Relaxed structures: HfZr3Se8

Sheets with different numbers of (0001) layers were taken from layered HfZr3Se8, stacked as in the bulk. Each sheet stands free in vacuum, and its atoms and in-plane lattice relaxed.

HfZr3Se8 (R-3m), relaxed in HSE06+D3 (VASP):
{"group": "R-3m", "cell": {"a": 7.535, "c": 19.464}, "sites": [["Hf", "3a", 0, 0, 0], ["Se", "6c", 0, 0, 0.2528], ["Se", "18h", 0.0026, 0.5013, 0.7468], ["Zr", "9e", 0, 0.5, 0]]}

HfZr3Se8 (R-3m), relaxed in rVV10 (our DFT code):
{"group": "R-3m", "cell": {"a": 7.636, "c": 19.014}, "sites": [["Hf", "3a", 0, 0, 0], ["Se", "6c", 0, 0, 0.2494], ["Se", "18h", 0.0022, 0.5011, 0.7504], ["Zr", "9e", 0, 0.5, 0]]}

A sheet of HfZr3Se8 (R-3m), 1 layer, relaxed in HSE06+D3 (VASP):
12
Lattice="7.5446 0 0 -3.7723 6.5339 0 0 0 16.1908" pbc="T T F"
Se 0 2.161 6.534
Se 3.772 2.178 6.528
Se -1.901 5.453 6.534
Se 1.901 5.453 6.534
Hf 0 0 8.095
Zr 3.772 0 8.095
Zr -1.886 3.267 8.095
Zr 1.886 3.267 8.095
Se 1.871 1.08 9.657
Se 5.673 1.08 9.657
Se 0 4.356 9.663
Se 3.772 4.373 9.657

A sheet of HfZr3Se8 (R-3m), 1 layer, relaxed in rVV10 (our DFT code):
12
Lattice="7.6394 0 0 -3.8197 6.6159 0 0 0 16.1908" pbc="T T F"
Se 0 2.19 6.506
Se 3.82 2.205 6.501
Se -1.923 5.521 6.506
Se 1.923 5.521 6.506
Hf 0 0 8.095
Zr 3.82 0 8.095
Zr -1.91 3.308 8.095
Zr 1.91 3.308 8.095
Se 1.897 1.095 9.685
Se 5.742 1.095 9.685
Se 0 4.411 9.69
Se 3.82 4.425 9.685

A sheet of HfZr3Se8 (R-3m), 1 layer, relaxed in r2SCAN+D3(BJ) (our DFT code):
12
Lattice="7.5742 0 0 -3.7871 6.5595 0 0 0 16.1908" pbc="T T F"
Se 0 2.169 6.535
Se 3.787 2.186 6.529
Se -1.908 5.475 6.535
Se 1.908 5.475 6.535
Hf 0 0 8.095
Zr 3.787 0 8.095
Zr -1.894 3.28 8.095
Zr 1.894 3.28 8.095
Se 1.879 1.085 9.656
Se 5.696 1.085 9.656
Se 0 4.373 9.662
Se 3.787 4.39 9.656

A sheet of HfZr3Se8 (R-3m), 2 layers, relaxed in HSE06+D3 (VASP):
24
Lattice="7.5377 0 0 -3.7688 6.5278 0 0 0 22.5283" pbc="T T F"
Se 0 2.159 6.463
Se 3.769 2.176 6.458
Se -1.899 5.448 6.463
Se 1.899 5.448 6.463
Hf 0 0 8.023
Zr 3.769 0 8.026
Zr -1.884 3.264 8.026
Zr 1.884 3.264 8.026
Se 1.869 1.079 9.585
Se 5.669 1.079 9.585
Se 0 4.352 9.593
Se 3.769 4.37 9.585
Se 0 0 12.936
Se -1.869 3.273 12.943
Se 1.869 3.273 12.943
Se 0 6.51 12.943
Zr 1.884 1.088 14.502
Zr 5.653 1.088 14.502
Hf 0 4.352 14.505
Zr 3.769 4.352 14.502
Se 0 2.193 16.065
Se 3.769 2.176 16.071
Se -1.87 5.432 16.065
Se 1.87 5.432 16.065

A sheet of HfZr3Se8 (R-3m), 2 layers, relaxed in rVV10 (our DFT code):
24
Lattice="7.639 0 0 -3.8195 6.6156 0 0 0 22.5283" pbc="T T F"
Se 0 2.191 6.497
Se 3.82 2.205 6.493
Se -1.922 5.52 6.497
Se 1.922 5.52 6.497
Hf 0 0 8.084
Zr 3.82 0 8.088
Zr -1.91 3.308 8.088
Zr 1.91 3.308 8.088
Se 1.897 1.095 9.678
Se 5.742 1.095 9.678
Se 0 4.41 9.683
Se 3.82 4.426 9.678
Se 0 0 12.845
Se -1.897 3.315 12.85
Se 1.897 3.315 12.85
Se 0 6.6 12.85
Zr 1.91 1.103 14.44
Zr 5.729 1.103 14.44
Hf 0 4.41 14.444
Zr 3.82 4.41 14.44
Se 0 2.22 16.031
Se 3.82 2.205 16.035
Se -1.897 5.506 16.031
Se 1.897 5.506 16.031

A sheet of HfZr3Se8 (R-3m), 2 layers, relaxed in r2SCAN+D3(BJ) (our DFT code):
24
Lattice="7.5679 0 0 -3.784 6.554 0 0 0 22.5283" pbc="T T F"
Se 0 2.168 6.526
Se 3.784 2.185 6.52
Se -1.906 5.47 6.526
Se 1.906 5.47 6.526
Hf 0 0 8.084
Zr 3.784 0 8.088
Zr -1.892 3.277 8.088
Zr 1.892 3.277 8.088
Se 1.877 1.084 9.648
Se 5.691 1.084 9.648
Se 3.784 4.387 9.648
Se 0 4.369 9.654
Se 0 0 12.875
Se -1.877 3.286 12.88
Se 1.877 3.286 12.88
Se 0 6.536 12.88
Zr 1.892 1.093 14.44
Zr 5.676 1.093 14.44
Hf 0 4.369 14.444
Zr 3.784 4.369 14.44
Se 0 2.201 16.003
Se 3.784 2.185 16.008
Se -1.878 5.453 16.003
Se 1.878 5.453 16.003

A sheet of HfZr3Se8 (R-3m), 3 layers, relaxed in HSE06+D3 (VASP):
36
Lattice="7.5379 0 0 -3.769 6.528 0 0 0 28.8658" pbc="T T F"
Se 0 2.159 6.439
Se 3.769 2.176 6.433
Se -1.899 5.449 6.439
Se 1.899 5.449 6.439
Hf 0 0 7.999
Zr 3.769 0 8.001
Zr -1.885 3.264 8.001
Zr 1.885 3.264 8.001
Se 1.869 1.079 9.559
Se 5.669 1.079 9.559
Se 0 4.352 9.565
Se 3.769 4.369 9.559
Se 0 0 12.869
Se -1.87 3.273 12.875
Se 1.87 3.273 12.875
Se 0 6.511 12.875
Zr 1.884 1.088 14.433
Zr 5.653 1.088 14.433
Hf 0 4.352 14.433
Zr 3.769 4.352 14.433
Se 0 2.193 15.991
Se 3.769 2.176 15.997
Se -1.87 5.431 15.991
Se 1.87 5.431 15.991
Se 1.9 1.097 19.307
Se 5.638 1.097 19.307
Se 3.769 4.335 19.307
Se 0 4.352 19.301
Zr 0 2.176 20.865
Hf 3.769 2.176 20.867
Zr -1.885 5.44 20.865
Zr 1.885 5.44 20.865
Se 0 0 22.433
Se 3.769 0.017 22.427
Se 1.899 3.255 22.427
Se 5.638 3.255 22.427

A sheet of HfZr3Se8 (R-3m), 3 layers, relaxed in rVV10 (our DFT code):
36
Lattice="7.6394 0 0 -3.8197 6.6159 0 0 0 28.8658" pbc="T T F"
Se 0 2.191 6.513
Se 3.82 2.205 6.509
Se -1.922 5.52 6.513
Se 1.922 5.52 6.513
Hf 0 0 8.099
Zr 3.82 0.001 8.104
Zr -1.91 3.308 8.104
Zr 1.91 3.308 8.104
Se 1.896 1.095 9.694
Se 5.743 1.095 9.694
Se 0 4.411 9.699
Se 3.82 4.426 9.694
Se 0 0 12.838
Se -1.897 3.315 12.842
Se 1.897 3.315 12.842
Se 0 6.601 12.842
Zr 1.91 1.103 14.433
Zr 5.73 1.103 14.433
Hf 0 4.411 14.433
Zr 3.82 4.411 14.433
Se 0 2.22 16.023
Se 3.82 2.205 16.028
Se -1.897 5.506 16.023
Se 1.897 5.506 16.023
Se 1.923 1.11 19.172
Se 5.716 1.11 19.172
Se 0 4.411 19.167
Se 3.82 4.395 19.172
Zr 0 2.205 20.762
Hf 3.82 2.205 20.767
Zr -1.91 5.513 20.762
Zr 1.91 5.513 20.762
Se 0 0 22.357
Se 3.82 0.014 22.353
Se 1.922 3.301 22.353
Se 5.717 3.301 22.353

A sheet of HfZr3Se8 (R-3m), 3 layers, relaxed in r2SCAN+D3(BJ) (our DFT code):
36
Lattice="7.566 0 0 -3.783 6.5524 0 0 0 28.8658" pbc="T T F"
Se 0 2.168 6.53
Se 3.783 2.184 6.524
Se -1.906 5.469 6.53
Se 1.906 5.469 6.53
Hf 0 0 8.088
Zr 3.783 0 8.092
Zr -1.892 3.276 8.092
Zr 1.892 3.276 8.092
Se 1.876 1.083 9.652
Se 5.69 1.083 9.652
Se 0 4.368 9.658
Se 3.783 4.386 9.652
Se 0 0 12.868
Se -1.877 3.285 12.873
Se 1.877 3.285 12.873
Se 0 6.535 12.873
Zr 1.892 1.092 14.433
Zr 5.675 1.092 14.433
Hf 0 4.368 14.433
Zr 3.783 4.368 14.433
Se 0 2.201 15.993
Se 3.783 2.184 15.998
Se -1.877 5.452 15.993
Se 1.877 5.452 15.993
Se 1.907 1.101 19.214
Se 5.659 1.101 19.214
Se 0 4.368 19.208
Se 3.783 4.351 19.214
Zr 0 2.184 20.773
Hf 3.783 2.184 20.778
Zr -1.892 5.461 20.773
Zr 1.892 5.461 20.773
Se 0 0 22.342
Se 3.783 0.016 22.336
Se 1.906 3.268 22.336
Se 5.66 3.268 22.336
